Relaxed structures: YAlO3

One point defect at a time was put into YAlO3: Al vacancy; Y vacancy; Y interstitial. The perfect cell has 40 atoms. Its lattice was held, and the atoms relaxed.

A neutral Al vacancy in YAlO3 (R32), 40-atom cell, spin-polarized, relaxed in r2SCAN:
{"group": "R3", "cell": {"a": 10.698, "c": 13.765}, "sites": [["Al", "3a", 0, 0, 0.0911], ["Al", "9b", 0.0178, 0.5192, 0.1063], ["Al", "9b", 0.1538, 0.335, 0.241], ["O", "9b", 0.0105, 0.7911, 0.824], ["O", "9b", 0.0112, 0.3807, 0.1952], ["O", "9b", 0.0127, 0.2125, 0.3477], ["O", "9b", 0.0172, 0.7355, 0.3252], ["O", "9b", 0.0786, 0.9162, 0.1757], ["O", "9b", 0.1542, 0.6783, 0.1753], ["O", "9b", 0.1624, 0.0829, 0.0146], ["O", "9b", 0.1868, 0.0657, 0.6733], ["Y", "3a", 0, 0, 0.308], ["Y", "3a", 0, 0, 0.5631], ["Y", "9b", 0.0573, 0.5525, 0.3526], ["Y", "9b", 0.0698, 0.5229, 0.6156]]}

A neutral Al vacancy in YAlO3 (R32), 40-atom cell, spin-polarized, relaxed in PBE:
{"group": "R3", "cell": {"a": 10.757, "c": 13.943}, "sites": [["Al", "3a", 0, 0, 0.0916], ["Al", "9b", 0.0003, 0.4867, 0.9077], ["Al", "9b", 0.0186, 0.5187, 0.1067], ["O", "9b", 0.0102, 0.3796, 0.1956], ["O", "9b", 0.0106, 0.7924, 0.8236], ["O", "9b", 0.0127, 0.2116, 0.3482], ["O", "9b", 0.0161, 0.734, 0.3262], ["O", "9b", 0.0781, 0.9156, 0.1753], ["O", "9b", 0.1526, 0.677, 0.1771], ["O", "9b", 0.1626, 0.0822, 0.0131], ["O", "9b", 0.1862, 0.0649, 0.6729], ["Y", "3a", 0, 0, 0.3041], ["Y", "3a", 0, 0, 0.5623], ["Y", "9b", 0.057, 0.5526, 0.3531], ["Y", "9b", 0.0701, 0.523, 0.6152]]}

A neutral Y vacancy in YAlO3 (R32), 40-atom cell, spin-polarized, relaxed in r2SCAN:
{"group": "R3", "cell": {"a": 10.698, "c": 13.765}, "sites": [["Al", "3a", 0, 0, 0.1059], ["Al", "3a", 0, 0, 0.903], ["Al", "9b", 0.1552, 0.8163, 0.4392], ["Al", "9b", 0.1641, 0.8298, 0.2269], ["O", "9b", 0.0033, 0.3444, 0.1701], ["O", "9b", 0.0043, 0.1349, 0.0048], ["O", "9b", 0.0049, 0.8411, 0.1727], ["O", "9b", 0.0361, 0.6893, 0.334], ["O", "9b", 0.0525, 0.2428, 0.3361], ["O", "9b", 0.1496, 0.6754, 0.1578], ["O", "9b", 0.1646, 0.164, 0.8379], ["O", "9b", 0.1822, 0.4792, 0.3255], ["Y", "3a", 0, 0, 0.5562], ["Y", "9b", 0.0058, 0.4908, 0.3914], ["Y", "9b", 0.1648, 0.8239, 0.9521]]}

A neutral Y interstitial in YAlO3 (R32), 40-atom cell, spin-polarized, relaxed in r2SCAN:
41
Lattice="-5.3491 3.0883 -4.5883 0 6.1767 4.5883 5.3491 3.0883 -4.5883" pbc="T T T"
Al 0.085 6.602 -7.993
O 1.458 6.397 -6.951
Y -0.06 9.277 -5.546
O -1.793 6.71 -5.15
O -4.455 4.408 -4.752
Y -2.237 4.603 -4.754
O 1.123 7.699 -4.7
O 0.275 4.459 -4.608
Y 2.467 4.64 -4.502
Al -2.55 7.897 -4
Y -0.115 6.407 -3.46
Al 2.627 7.742 -3.383
Al -0.058 3.146 -3.189
O 1.982 6.118 -2.793
O 4.332 4.829 -2.72
O -1.327 4.562 -2.608
O 1.71 3.422 -2.498
O -3.718 6.009 -2.437
O -0.681 1.549 -2.265
O 1.655 8.894 -2.329
O -1.124 10.048 -2.054
Al 2.599 4.809 -1.75
O -0.416 7.35 -1.607
Al -2.866 4.578 -1.489
Y -2.555 7.762 -1.417
Al 0.203 9.046 -1.296
O 3.199 6.215 -0.474
O -1.954 3.537 -0.268
O 1.24 4.795 -0.347
O -4.505 8.028 -0.134
O -2.224 6.023 -0.008
O 4.072 9.227 0.032
O 0.988 8.316 0.177
O -1.506 8.8 0.241
Y -0.085 6.441 0.332
Y 0.034 3.221 0.408
Y 2.837 7.743 1.101
Y -2.886 7.679 1.59
O -0.859 4.832 2.003
O 1.484 6.208 2.091
Al 0.011 6.258 3.215

A neutral Y interstitial in YAlO3 (R32), 40-atom cell, spin-polarized, relaxed in PBE:
41
Lattice="-5.3786 3.1053 -4.6476 0 6.2107 4.6476 5.3786 3.1053 -4.6476" pbc="T T T"
Al 0.084 6.634 -8.103
O 1.454 6.406 -7.033
Y -0.054 9.313 -5.58
O -1.792 6.744 -5.206
Y -2.246 4.63 -4.852
O 1.135 7.72 -4.754
O 0.28 4.493 -4.663
Y 2.479 4.677 -4.547
Al -2.559 7.94 -4.043
Y -0.118 6.436 -3.494
Al 2.644 7.79 -3.428
Al -0.06 3.165 -3.242
O 1.995 6.152 -2.828
O -1.355 4.589 -2.668
O 4.357 4.851 -2.742
O 1.739 3.44 -2.553
O -3.754 6.041 -2.423
O 1.659 8.957 -2.376
O -1.126 10.117 -2.092
Al 2.616 4.83 -1.767
O -0.428 7.384 -1.63
Al -2.884 4.582 -1.516
Y -2.578 7.795 -1.435
Al 0.203 9.097 -1.324
O 3.217 6.254 -0.477
O 1.239 4.808 -0.353
O -1.941 3.548 -0.28
O 0.895 1.35 -0.158
O -4.533 8.071 -0.137
O -2.23 6.067 0.005
O 4.083 9.29 0.021
O 0.998 8.361 0.165
O -1.53 8.853 0.226
Y -0.082 6.479 0.33
Y 0.039 3.252 0.485
Y 2.856 7.786 1.106
Y -2.893 7.724 1.604
O -0.862 4.86 2.029
O 1.501 6.255 2.129
O -0.687 7.76 2.316
Al 0.007 6.303 3.249
